Relaxed structures: Cd2ZnS2Se

One point defect at a time was put into Cd2ZnS2Se: S vacancy (site 3 of 4); Se vacancy (site 2 of 2); Cd vacancy (site 1 of 4). The perfect cell has 36 atoms. Its lattice was held, and the atoms relaxed.

Cd2ZnS2Se (P3m1), relaxed in PBEsol (VASP):
{"group": "P3m1", "cell": {"a": 4.053, "c": 20.212}, "sites": [["Cd", "1b", "1/3", "2/3", 0.1734], ["Cd", "1b", "1/3", "2/3", 0.5046], ["Cd", "1b", "1/3", "2/3", 0.8352], ["Cd", "1c", "2/3", "1/3", 0.0039], ["S", "1b", "1/3", "2/3", 0.2984], ["S", "1b", "1/3", "2/3", 0.6291], ["S", "1b", "1/3", "2/3", 0.9591], ["S", "1c", "2/3", "1/3", 0.1283], ["Se", "1c", "2/3", "1/3", 0.4505], ["Se", "1c", "2/3", "1/3", 0.7812], ["Zn", "1c", "2/3", "1/3", 0.3297], ["Zn", "1c", "2/3", "1/3", 0.6606]]}

A neutral S vacancy (site 3 of 4) in Cd2ZnS2Se (P3m1), 36-atom cell, relaxed in PBEsol (VASP):
35
Lattice="0 7.0199 0 -6.0794 -3.51 0 0 0 20.2115" pbc="T T T"
Cd -4.017 2.313 0.042
Cd -1.985 5.832 0.042
Cd -6.044 -1.191 0.12
S -2.057 -1.136 2.562
S -4.098 2.35 2.562
S -0.062 2.375 2.625
Cd -4.085 -2.322 3.484
Cd -2.094 1.185 3.569
Cd -0.047 4.731 3.569
S -4.164 -2.276 5.999
S -2.163 1.222 6.101
S -0.113 4.772 6.101
Zn -0.105 2.4 6.686
Zn -2.19 -1.133 6.791
Zn -4.167 2.463 6.791
Se -0.004 2.342 9.097
Se -2.379 -1.246 9.251
Se -4.163 2.683 9.251
Cd -2.16 1.213 9.94
Cd -0.104 4.774 9.94
Cd -4.36 -2.163 10.945
S -5.992 1.117 12.558
S -1.937 1.121 12.558
Zn -5.788 -1.338 12.973
Zn -3.965 1.62 13.463
Zn -1.359 6.133 13.463
Se -5.984 -1.225 15.519
Se -3.942 2.286 15.76
Se -1.924 5.78 15.76
Cd -4.065 -2.333 16.815
Cd -5.966 1.036 16.824
Cd -1.853 1.138 16.824
S -6.041 1.125 19.328
S -1.968 1.159 19.328
S -4.029 4.666 19.322

A neutral Se vacancy (site 2 of 2) in Cd2ZnS2Se (P3m1), 36-atom cell, relaxed in PBEsol (VASP):
{"group": "P31m", "cell": {"a": 7.02, "c": 20.212}, "sites": [["Cd", "1a", 0, 0, 0.0069], ["Cd", "2b", "1/3", "2/3", 0.995], ["Cd", "3c", 0, 0.2504, 0.8273], ["Cd", "3c", 0, 0.3338, 0.5079], ["Cd", "3c", 0, 0.3394, 0.1711], ["S", "1a", 0, 0, 0.1313], ["S", "2b", "1/3", "2/3", 0.1231], ["S", "3c", 0, 0.3244, 0.9537], ["S", "3c", 0, 0.3313, 0.6347], ["S", "3c", 0, 0.3346, 0.2984], ["Se", "1a", 0, 0, 0.4528], ["Se", "2b", "1/3", "2/3", 0.4533], ["Se", "2b", "1/3", "2/3", 0.7917], ["Zn", "1a", 0, 0, 0.3293], ["Zn", "1a", 0, 0, 0.6482], ["Zn", "2b", "1/3", "2/3", 0.3305], ["Zn", "2b", "1/3", "2/3", 0.673]]}

A neutral Cd vacancy (site 1 of 4) in Cd2ZnS2Se (P3m1), 36-atom cell, spin-polarized, relaxed in PBEsol (VASP):
{"group": "P31m", "cell": {"a": 7.02, "c": 20.212}, "sites": [["Cd", "1a", 0, 0, 0.5032], ["Cd", "1a", 0, 0, 0.8373], ["Cd", "2b", "1/3", "2/3", 0.1672], ["Cd", "2b", "1/3", "2/3", 0.5032], ["Cd", "2b", "1/3", "2/3", 0.84], ["Cd", "3c", 0, 0.6697, 0.0112], ["S", "1a", 0, 0, 0.2949], ["S", "1a", 0, 0, 0.6288], ["S", "1a", 0, 0, 0.9597], ["S", "2b", "1/3", "2/3", 0.2958], ["S", "2b", "1/3", "2/3", 0.6286], ["S", "2b", "1/3", "2/3", 0.9627], ["S", "3c", 0, 0.69, 0.1333], ["Se", "3c", 0, 0.6648, 0.7822], ["Se", "3c", 0, 0.6666, 0.4477], ["Zn", "3c", 0, 0.6663, 0.6607], ["Zn", "3c", 0, 0.6744, 0.3216]]}
